Relaxed structures: Be3CdZn3S7

In Be3CdZn3S7, every Zn atom was replaced by Mg, Cu or Hg. Each began in the structure of Be3CdZn3S7, and the atoms and the lattice relaxed within its symmetry.

Be3CdZn3S7 (R3m), relaxed in PBEsol (VASP):
{"group": "R3m", "cell": {"a": 3.667, "c": 64.012}, "sites": [["Be", "3a", 0, 0, 0.4314], ["Be", "3a", 0, 0, 0.5656], ["Be", "3a", 0, 0, 0.8565], ["Cd", "3a", 0, 0, 0.2838], ["S", "3a", 0, 0, 0.0386], ["S", "3a", 0, 0, 0.18], ["S", "3a", 0, 0, 0.3225], ["S", "3a", 0, 0, 0.4638], ["S", "3a", 0, 0, 0.5979], ["S", "3a", 0, 0, 0.755], ["S", "3a", 0, 0, 0.8891], ["Zn", "3a", 0, 0, 0.0028], ["Zn", "3a", 0, 0, 0.144], ["Zn", "3a", 0, 0, 0.7189]]}

Be3CdMg3S7 (R3m), relaxed in PBEsol (VASP):
{"group": "R3m", "cell": {"a": 3.743, "c": 66.035}, "sites": [["Be", "3a", 0, 0, 0.4324], ["Be", "3a", 0, 0, 0.566], ["Be", "3a", 0, 0, 0.8586], ["Cd", "3a", 0, 0, 0.2816], ["Mg", "3a", 0, 0, 0.0007], ["Mg", "3a", 0, 0, 0.1455], ["Mg", "3a", 0, 0, 0.7193], ["S", "3a", 0, 0, 0.0373], ["S", "3a", 0, 0, 0.1824], ["S", "3a", 0, 0, 0.319], ["S", "3a", 0, 0, 0.4638], ["S", "3a", 0, 0, 0.5972], ["S", "3a", 0, 0, 0.7562], ["S", "3a", 0, 0, 0.8901]]}

Be3CdCu3S7 (R3m), relaxed in PBEsol (VASP):
{"group": "R3m", "cell": {"a": 3.557, "c": 63.68}, "sites": [["Be", "3a", 0, 0, 0.4304], ["Be", "3a", 0, 0, 0.5653], ["Be", "3a", 0, 0, 0.8554], ["Cd", "3a", 0, 0, 0.2862], ["Cu", "3a", 0, 0, 0.004], ["Cu", "3a", 0, 0, 0.1432], ["Cu", "3a", 0, 0, 0.7185], ["S", "3a", 0, 0, 0.039], ["S", "3a", 0, 0, 0.1789], ["S", "3a", 0, 0, 0.3246], ["S", "3a", 0, 0, 0.4633], ["S", "3a", 0, 0, 0.5982], ["S", "3a", 0, 0, 0.7542], ["S", "3a", 0, 0, 0.8887]]}

Be3CdHg3S7 (R3m), relaxed in PBEsol (VASP):
{"group": "R3m", "cell": {"a": 3.785, "c": 68.118}, "sites": [["Be", "3a", 0, 0, 0.1404], ["Be", "3a", 0, 0, 0.4343], ["Be", "3a", 0, 0, 0.567], ["Cd", "3a", 0, 0, 0.7206], ["Hg", "3a", 0, 0, 0.2785], ["Hg", "3a", 0, 0, 0.8522], ["Hg", "3a", 0, 0, 0.9994], ["S", "3a", 0, 0, 0.1101], ["S", "3a", 0, 0, 0.2422], ["S", "3a", 0, 0, 0.4043], ["S", "3a", 0, 0, 0.537], ["S", "3a", 0, 0, 0.6845], ["S", "3a", 0, 0, 0.816], ["S", "3a", 0, 0, 0.9636]]}
